Relaxed structures: CaMnBi2

Films of CaMnBi2 with (100) faces were cut to different thicknesses. Each has the bulk's composition, and bare surfaces. The in-plane lattice was held at the bulk's, and all atoms relaxed.

CaMnBi2 (P4/nmm), spin-polarized, not the ground state, relaxed in PBE (VASP):
{"group": "P4/nmm", "origin": 2, "cell": {"a": 4.565, "c": 10.563}, "sites": [["Bi", "2b", 0.25, 0.75, 0.5], ["Bi", "2c", 0.25, 0.25, 0.1582], ["Ca", "2c", 0.25, 0.25, 0.7466], ["Mn", "2a", 0.25, 0.75, 0]]}

The (100) surface of CaMnBi2 (P4/nmm), 4.6 Å film, spin-polarized, not the ground state, relaxed in PBE (VASP):
8
Lattice="4.5652 0 0 0 10.5629 0 0 0 15.2804" pbc="T T F"
Bi 2.283 10.336 5.614
Bi 0 4.728 6.706
Mn 0 0.566 6.895
Ca 0 8.001 6.95
Ca 2.283 2.562 8.331
Mn 2.283 9.997 8.386
Bi 2.283 5.835 8.575
Bi 0 0.227 9.667

The (100) surface of CaMnBi2 (P4/nmm), 6.8 Å film, spin-polarized, not the ground state, relaxed in PBE (VASP):
12
Lattice="4.5652 0 0 0 10.5629 0 0 0 17.5608" pbc="T T F"
Bi 0 5.045 6.347
Ca 2.283 2.578 6.455
Bi 2.283 9.307 6.478
Mn 0 10.366 7.448
Mn 2.283 0.207 8.78
Bi 0 2.171 8.78
Bi 2.283 5.121 8.78
Ca 0 7.572 8.78
Mn 0 10.366 10.113
Ca 2.283 2.578 11.106
Bi 2.283 9.307 11.083
Bi 0 5.045 11.214

The (100) surface of CaMnBi2 (P4/nmm), 9.1 Å film, spin-polarized, not the ground state, relaxed in PBE (VASP):
16
Lattice="4.5652 0 0 0 10.5629 0 0 0 19.8412" pbc="T T F"
Bi 0 4.906 6.295
Bi 2.283 9.559 6.637
Ca 2.283 2.283 6.771
Mn 0 10.536 7.818
Ca 0 7.569 8.267
Bi 2.283 5.062 8.41
Mn 2.283 0.312 9.294
Bi 0 2.19 9.305
Bi 2.283 8.373 10.536
Mn 0 10.251 10.547
Bi 0 5.501 11.431
Ca 2.283 2.994 11.574
Mn 2.283 0.027 12.023
Ca 0 8.28 13.07
Bi 0 1.004 13.204
Bi 2.283 5.657 13.546
